Relaxed structures: TaPtS4

In TaPtS4, every Ta atom was replaced by Nb, Mo or W. Each began in the structure of TaPtS4, and the atoms and the lattice relaxed within its symmetry.

MoPtS4 (P2/m), unstable to distortion according to a learned potential, relaxed in PBE+D3(BJ):
{"group": "P2/m", "cell": {"a": 5.092, "b": 3.385, "c": 6.225, "beta": 91.16}, "sites": [["Mo", "1f", 0, 0.5, 0.5], ["Pt", "1a", 0, 0, 0], ["S", "2m", 0.2649, 0, 0.3286], ["S", "2n", 0.2536, 0.5, 0.8284]]}
